Relaxed structures: PtPdSi2

The amount of Sb in PtPdSi2 was varied, by putting it in place of one Si atom (site 2 of 2) in cells of 32, 16 and 8 atoms. In each cell the atoms and the lattice relaxed.

Sb substituting for Si (site 2 of 2) in PtPdSi2 (Pmn21), 6.25% Sb, relaxed in r2SCAN (VASP):
32
Lattice="0 6.0476 -5.6203 0 6.0742 5.6488 7.1745 0.0133 5.6346" pbc="T T T"
Pt 0 4.862 -4.179
Si 0 6.527 -2.386
Pd 0 4.201 -1.428
Pt 1.764 7.904 -1.422
Pd 0 10.205 -1.321
Si 1.819 5.576 -0.395
Si 5.36 5.552 -0.291
Si 0 2.514 0.333
Si 3.563 2.593 0.398
Si 0 8.589 0.423
Si 3.612 8.654 0.412
Pt 0 4.756 1.315
Pd 1.78 1.163 1.417
Pt 3.572 4.899 1.439
Pd 5.394 7.224 1.431
Pd 1.879 7.267 1.37
Si 1.783 3.496 2.402
Si 5.353 3.527 2.419
Si 1.821 9.588 2.433
Si 5.391 9.557 2.416
Si 3.563 0.492 3.241
Sb 0 6.579 3.211
Si 3.611 6.552 3.255
Pd 3.529 4.235 4.236
Pt 5.411 7.917 4.212
Pt 5.25 1.95 4.279
Pt 1.924 8.011 4.293
Pd 3.645 10.296 4.25
Si 5.355 5.589 5.239
Si 1.814 5.566 5.344
Pd 5.295 7.28 7.004
Pt 3.603 4.912 7.073

Sb substituting for Si (site 2 of 2) in PtPdSi2 (Pmn21), 6.25% Sb, relaxed in PBE (VASP):
32
Lattice="0 6.0826 -5.6567 0 6.1088 5.6848 7.2151 0.0131 5.6707" pbc="T T T"
Pt 0 4.892 -4.213
Si 0 6.568 -2.408
Pd 0 4.221 -1.447
Pt 1.774 7.95 -1.426
Pd 0 10.258 -1.336
Si 1.829 5.601 -0.397
Si 5.392 5.58 -0.288
Si 0 2.523 0.329
Si 3.585 2.606 0.399
Si 0 8.63 0.425
Si 3.63 8.702 0.413
Pt 0 4.787 1.316
Pd 1.79 1.169 1.434
Pt 3.591 4.928 1.442
Pd 1.894 7.306 1.382
Pd 5.425 7.265 1.448
Si 1.79 3.522 2.423
Si 5.383 3.551 2.44
Si 5.425 9.617 2.437
Si 1.832 9.647 2.454
Sb 0 6.621 3.234
Si 3.585 0.499 3.257
Si 3.63 6.595 3.271
Pt 5.441 7.963 4.245
Pt 5.273 1.965 4.313
Pd 3.544 4.26 4.254
Pt 1.942 8.061 4.327
Pd 3.671 10.356 4.268
Si 5.386 5.614 5.274
Si 1.823 5.593 5.382
Pt 3.624 4.941 7.112
Pd 5.321 7.319 7.053

Sb substituting for Si (site 2 of 2) in PtPdSi2 (Pmn21), 12.5% Sb, relaxed in r2SCAN (VASP):
16
Lattice="-3.6097 -0.0178 -5.6786 -3.6097 0.0178 5.6786 3.6097 6.1228 0.0191" pbc="T T T"
Pt 0 4.887 -4.189
Si -1.826 3.524 -3.232
Si -3.61 0.47 -2.424
Pt -1.939 1.944 -1.374
Pd 0 4.266 -1.447
Pd -3.61 4.246 -1.318
Si -1.786 5.612 -0.312
Si 1.786 5.612 -0.312
Si 0 2.579 0.275
Si -3.61 2.58 0.449
Pt 0 4.796 1.322
Pd -5.538 1.213 1.382
Pd -1.681 1.213 1.382
Si -1.784 3.542 2.446
Sb -3.61 0.536 3.202
Pt -1.671 1.962 4.305

Sb substituting for Si (site 2 of 2) in PtPdSi2 (Pmn21), 12.5% Sb, relaxed in PBE (VASP):
16
Lattice="-3.6235 -0.0164 -5.7196 -3.6235 0.0164 5.7196 3.6235 6.1676 0.0176" pbc="T T T"
Pt 0 4.917 -4.227
Si -1.843 3.554 -3.247
Si -3.624 0.467 -2.449
Pd 0 4.292 -1.473
Pt -1.963 1.96 -1.373
Pd -3.624 4.281 -1.334
Si -1.792 5.651 -0.313
Si 1.792 5.651 -0.313
Si 0 2.597 0.258
Si -3.624 2.595 0.461
Pt 0 4.834 1.317
Pd -5.576 1.222 1.397
Pd -1.671 1.222 1.397
Si -1.781 3.571 2.472
Sb -3.624 0.549 3.22
Pt -1.66 1.976 4.346

Sb substituting for Si (site 2 of 2) in PtPdSi2 (Pmn21), 25% Sb, relaxed in r2SCAN (VASP):
8
Lattice="3.6716 0 0 0 -0.0175 -5.7597 0 6.249 0.0183" pbc="T T T"
Si 0 2.607 -5.433
Pd 1.836 1.25 -4.449
Pt 0 4.811 -4.334
Si 1.836 3.572 -3.28
Sb 0 0.551 -2.505
Pt 1.836 2.136 -1.358
Pd 0 4.369 -1.378
Si 1.836 5.631 -0.228

Sb substituting for Si (site 2 of 2) in PtPdSi2 (Pmn21), 25% Sb, relaxed in PBE (VASP):
8
Lattice="3.696 0 0 0 -0.0119 -5.7899 0 6.2902 0.0121" pbc="T T T"
Si 0 2.625 -5.464
Pd 1.848 1.259 -4.474
Pt 0 4.851 -4.37
Si 1.848 3.607 -3.297
Sb 0 0.56 -2.511
Pt 1.848 2.164 -1.362
Pd 0 4.394 -1.404
Si 1.848 5.653 -0.229
